Relaxed structures: AlBN2

One point defect at a time was put into AlBN2: B vacancy; Al vacancy; N interstitial. The perfect cell has 32 atoms. Its lattice was held, and the atoms relaxed.

AlBN2 (Pm), relaxed in PBEsol (VASP):
{"group": "Pm", "cell": {"a": 3.128, "b": 2.783, "c": 4.418, "beta": 101.13}, "sites": [["Al", "1b", 0.3841, 0.5, 0.5496], ["B", "1a", 0.0501, 0, 0.9996], ["N", "1a", 0.2892, 0, 0.2958], ["N", "1b", 0.9469, 0.5, 0.8199]]}

A neutral B vacancy in AlBN2 (Pm), 32-atom cell, spin-polarized, relaxed in PBEsol (VASP):
31
Lattice="0 5.3871 4.3556 -5.5659 -0.8698 4.3317 5.5659 -0.8698 4.3317" pbc="T T T"
N 0 1.667 3.011
B 0 2.136 4.302
B -2.794 2.185 4.294
B 2.794 2.185 4.294
B 0 5.196 4.41
N -1.417 2.305 5.054
N 1.417 2.305 5.054
N -4.29 -0.983 5.216
N 4.29 -0.983 5.216
N -1.742 -0.853 5.239
N 1.742 -0.853 5.239
Al -4.172 0.686 6.243
Al -1.445 0.69 6.157
Al 1.445 0.69 6.157
Al 4.172 0.686 6.243
Al -1.393 3.624 6.45
Al 1.393 3.624 6.45
N 0 1.224 7.161
N -2.76 0.809 7.34
N 2.76 0.809 7.34
N 0 2.74 7.431
N -2.822 3.788 7.494
N 2.822 3.788 7.494
B 0 1.633 8.604
B -2.933 4.282 8.801
B 2.933 4.282 8.801
N -1.386 1.457 9.42
N 1.386 1.457 9.42
Al -1.404 3.007 10.62
Al 1.404 3.007 10.62
N 0 3.335 11.686

A neutral Al vacancy in AlBN2 (Pm), 32-atom cell, spin-polarized, relaxed in PBEsol (VASP):
31
Lattice="0 5.3871 4.3556 -5.5659 -0.8698 4.3317 5.5659 -0.8698 4.3317" pbc="T T T"
N -0.228 1.538 2.975
B -0.012 2.103 4.239
B 2.795 2.103 4.239
B -0.03 5.294 4.427
B -2.937 2.134 4.523
N 1.391 2.403 4.824
N 1.391 -0.99 4.975
N -1.299 -0.886 5.105
N 4.082 -0.886 5.105
N -1.445 2.234 5.084
N -4.174 -0.838 5.173
Al 1.391 3.673 6.206
Al -1.003 0.614 6.296
Al 3.786 0.614 6.296
Al -1.424 3.781 6.272
Al -4.174 0.597 6.434
N -2.555 0.668 7.307
N -0.007 3.686 7.332
N 2.789 3.686 7.332
N -2.751 4.089 7.425
N 0.691 0.865 7.508
N 2.092 0.865 7.508
B 0.067 4.245 8.624
B 2.716 4.245 8.624
B -2.753 4.425 8.758
B 0.154 1.264 8.855
N -1.338 1.364 9.415
N 1.391 1.442 9.724
Al -1.359 2.911 10.603
Al 1.391 3.15 10.708
N -0.032 3.219 11.756

A neutral N interstitial in AlBN2 (Pm), 32-atom cell, spin-polarized, relaxed in PBEsol (VASP):
33
Lattice="0 5.3871 4.3556 -5.5659 -0.8698 4.3317 5.5659 -0.8698 4.3317" pbc="T T T"
N -0.032 1.486 3.034
B -2.451 2.108 4.249
B 0.08 2.039 4.304
B 2.683 2.093 4.278
B -0.09 5.193 4.375
N -4.246 -0.869 5.114
N -1.442 -0.914 5.112
N 4.096 -0.943 5.106
N 1.312 -0.811 5.078
N -1.193 2.219 5.06
N 1.384 2.242 5.074
Al -4.256 0.637 6.241
Al -1.424 0.625 6.223
Al 4.145 0.559 6.246
Al 1.355 0.684 6.306
Al -1.497 3.692 6.294
Al 1.313 3.784 6.281
N -2.84 0.93 7.249
N -0.07 0.69 7.368
N 2.783 0.666 7.372
N -0.08 3.776 7.391
N 2.723 3.916 7.353
N -2.845 3.96 7.424
B -0.306 1.176 8.632
B -0.066 4.33 8.66
B 2.706 4.324 8.671
B -2.838 4.353 8.723
N -1.598 1.303 9.411
N 2.088 1.86 9.373
N 0.789 1.499 9.586
Al -1.432 2.847 10.608
Al 1.324 3.061 10.669
N -0.076 2.992 11.756
